Computed properties of MgTaAu2 (I4/mmm)

MgTaAu2 was built from MgTaIr2 (I4/mmm) by replacing Ir by Au.

Structure relaxed by r2SCAN in our DFT code. Relaxed separately: PBEsol (our DFT code).

Computing times, on virtual CPUs of a shared AMD EPYC server
Method | k-points | One run
r2SCAN (our DFT code) | 12×12×12 | 48 s on 1 CPU
PBEsol (our DFT code) | 12×12×12 | 34 s on 1 CPU
OFR2 (VASP) | 12×12×12 | not given
r2SCAN+SOC (our DFT code) | 12×12×12 | 62 s on 2 CPUs
HSE06 (our DFT code) | 10×10×10 | 27 s on 8 CPUs
HISS (our DFT code) | 10×10×10 | 31 s on 8 CPUs
One run is the wall time to compute the 4-atom cell from scratch, at fixed geometry with those k-points, plus any analysis of its bands, orbitals and charges, which differs between methods.

To within 0.02 Å, the relaxed crystal has the higher symmetry Fm-3m. In a test of crystals so near a higher symmetry, about one in twenty had stopped over 1 meV per atom short of its minimum. The plasma energy is the unscreened one, from the bands' slopes on the Fermi surface, which was sampled on a fine grid of its own, and not on the k-mesh. It is not the plasmon's energy, which is shifted by transitions between bands. Among metals that have been measured, Drude fits to optical data mostly come within 10% of such values for simple and noble metals. They are up to about 40% lower for transition metals and their compounds, and lower still for strongly correlated ones. The mean over directions is a root mean square. Spin-orbit coupling can matter with Au and Ta: in tests on metals with 5d elements, it lowered the plasma energy by 5% typically and 17% at most. The resistivity is only the part that phonons cause in a perfect, ordered crystal, by the Boltzmann equation with harmonic phonons and no thermal expansion. In tests, half of 74 compounds measured 1.1 to 2 times r2SCAN's value, or 1.2 to 2.1 times PBEsol's, in part from their defects. A quarter measured more, carbides often several times as much, and a few about a third less than was computed. Spin-orbit coupling is left out, and can matter with Au or Ta: in tests with Ta, W, Re, Ir and Pt, leaving it out put the resistivity 4 to 36% low. The mean over directions is the inverse of the mean conductivity, and is near a polycrystal's value.

The crystal is tetragonal (I4/mmm). Its primitive cell in extended XYZ format, in Å:
4
Lattice="-2.3155 2.3155 3.2714 2.3155 -2.3155 3.2714 2.3155 2.3155 -3.2714" pbc="T T T"
Mg 0 0 0
Ta 0 0 3.271
Au 0 2.315 1.636
Au 2.315 0 1.636

Property | r2SCAN | PBEsol
Formation energy (eV/atom) | −0.143 | −0.161
Volume per atom (Å³) | 17.54 | 17.26
Resistivity from phonons at 300 K (mean over directions), in μΩ cm | n/a | 36.1
Drude plasma energy (mean over directions), in eV | 4.83 | 4.93

It has no band gap in r2SCAN, and the states at the Fermi level are mainly Ta d. It has none in HSE06 or HISS either.

At 0 K, r2SCAN finds an imaginary vibration in a supercell of 256 atoms, which may only come from too few k-points, though PBEsol finds no imaginary vibration in a supercell of 256 atoms.